Crystal record: K2Fe3O4 (C2/c)

The starting structure is that of K2Zn3O4 (C2/c), with Zn replaced by Fe.

Method
VASP relaxed the atoms and the lattice in PBE+U, with PBE PAW potentials (O, K_sv, Fe_pv), a 520 eV cutoff, Gaussian smearing of 0.05 eV, U = 5.3 eV on Fe d and 4×4×4 k-points along the computed cell's own vectors. r2SCAN was run once at that geometry, with no U, from the same starting spins. The spins are collinear and spin–orbit coupling is left out, so no moment has an orbital part. An atom's moment is the part within a sphere round it, so the atoms' moments needn't add up to the cell's. In a test, such moments on V to Ni lay typically 0.2 to 0.4 μB from measured ordered moments. In a test, a search of spin orders like the one below ended with antiparallel spins for three in four known antiferromagnets, and with parallel ones for seven in eight ferromagnets.

Computing times, on virtual CPUs of a shared Intel Xeon server
Method | k-points | Work | Runs | Total CPU time
PBE+U (VASP) | 4×4×4 | 1 cell of 18 atoms, relaxed | 11 | 24 h
r2SCAN (VASP) | 4×4×4 | 1 cell of 18 atoms, fixed geometry | 1 | 5.3 h
A total includes any relaxation, mostly from another method's geometry, and further runs for band edges, spin states, other properties or references, whose cells and meshes can differ.

The PBE+U formation energy is against the pure elements, each relaxed by the same method but with no U on Fe. It includes the fitted corrections of Wang et al. (2021) that the Materials Project uses: −0.687 eV for each O and −2.256 eV for each Fe. In a test on known compounds, such values lay typically 0.05 eV per atom from measured enthalpies, and over 0.18 in one case of ten. It doesn't show whether the crystal is stable against other compounds.

Structure
The crystal is monoclinic (C2/c). Its 18-atom cell in fractional coordinates:
a, b, c = 8.072, 8.072, 5.932 Å; α, β, γ = 101.95°, 101.95°, 47.57°
O 0.7407 0.3585 0.0373
O 0.6415 0.2593 0.4627
O 0.2593 0.6415 0.9627
O 0.3585 0.7407 0.5373
O 0.3994 0.135 0.7128
O 0.865 0.6006 0.7872
O 0.6006 0.865 0.2872
O 0.135 0.3994 0.2128
K 0.0126 0.2271 0.4791
K 0.7729 0.9874 0.0209
K 0.9874 0.7729 0.5209
K 0.2271 0.0126 0.9791
Fe 0.5148 0.4852 0.75
Fe 0.4852 0.5148 0.25
Fe 0.2088 0.4211 0.9059
Fe 0.5789 0.7912 0.5941
Fe 0.7912 0.5789 0.0941
Fe 0.4211 0.2088 0.4059

Spin moments in μB, in the same order of atoms:
PBE+U: 0.04 −0.04 0.04 −0.04 0.00 0.00 0.00 0.00 0.00 0.00 0.00 0.00 3.70 −3.70 3.65 −3.65 3.65 −3.65
r2SCAN: 0.07 −0.07 0.07 −0.07 0.00 0.00 0.00 0.00 0.00 0.00 0.00 0.00 3.54 −3.54 3.47 −3.45 3.45 −3.47

Results
Net spin moment of the 18-atom cell: PBE+U gives 0.00 μB, r2SCAN gives 0.00 μB
Formation energy: PBE+U gives −1.496 eV/atom
Volume: PBE+U gives 15.44 Å³ per atom

In PBE+U the state given has antiparallel spins that cancel, and a gap at the computed k-points. Its spins started with sizes of 5 μB on Fe. The crystal was first relaxed from a start with parallel spins, and two other patterns of signs were then tried at that geometry. The lower lay 33 meV per atom of Fe below the first state, so it was relaxed in its turn and is the one given. The first had parallel spins, with a net moment of 24.00 μB for this cell. An order that wasn't tried may lie lower. The relaxation kept the symmetry of the atoms and their starting spins. Any distortions of under 0.02 Å were then averaged out.